Cd2HgC3N6 (C2/m)

This crystal was derived from CdCN2 (R-3m) by replacing 33.3% of the Cd by Hg in an ordered pattern.

How was it computed?
HSE06: hybrid DFT (VASP), gave the structure
r2SCAN: meta-GGA DFT (VASP), relaxed for itself
PET-OMat-S: machine-learned potential, relaxed for itself

Computing times, on virtual CPUs of a shared Intel Xeon server
Method | k-points | One run
HSE06 (VASP) | 3×3×3 | not given
r2SCAN (VASP) | 5×5×5 | not given
GLLB-SC (GPAW) | 5×5×5 | 5.7 min on 2 CPUs
SCAN+rVV10 (VASP) | 5×5×5 | not given
B1WC (VASP) | 3×3×3 | not given
PET-OMat-S | n/a | under 1 s on 1 CPU
One run is the wall time to compute the 12-atom cell from scratch, at fixed geometry with those k-points, plus any analysis of its bands, orbitals and charges, which differs between methods. Semilocal runs correct the energies, forces and stresses of HSE06 (VASP) for a coarse k-mesh, and a single run's time leaves them out.

Spin-orbit coupling is left out of the properties listed below, though the crystal holds Hg. The formation energy's elemental references include diamond-cubic C. The HSE06 k-mesh is coarse, which can put its gap about 0.05 eV off.

Where are the atoms?
data_Cd2HgC3N6
_symmetry_space_group_name_H-M 'C2/m'
_symmetry_Int_Tables_number 12
_cell_length_a 6.255
_cell_length_b 10.835
_cell_length_c 5.274
_cell_angle_alpha 90
_cell_angle_beta 113.28
_cell_angle_gamma 90
loop_
_atom_site_label
_atom_site_fract_x
_atom_site_fract_y
_atom_site_fract_z
C1 0 0.5 0.5
C2 0 0.1696 0.5
N1 0.4236 0 0.2471
N2 0.4117 0.3298 0.247
Hg1 0 0 0
Cd1 0 0.3334 0

Cd has 6 N at 2.38 to 2.39 Å; Hg has 6 N at 2.44 to 2.45 Å.

What does the calculation predict?
Method | Band gap (eV) | Formation energy (eV/atom) | Volume per atom (Å³) | Harmonic-mean electron mass (m_e)
HSE06 | 2.48 | 0.210 | 13.68 | n/a
r2SCAN | 1.63 | 0.105 | 13.60 | 0.852
PET-OMat-S | n/a | 0.140 | 14.09 | n/a

In HSE06 the gap is indirect.

What is known of its stability?
At 0 K, PBEsol in the program VASP finds it unstable against strain, though local-orbital PBEsol in the program SIESTA finds no imaginary vibration at the zone centre. In HSE06 it is unstable against its elements.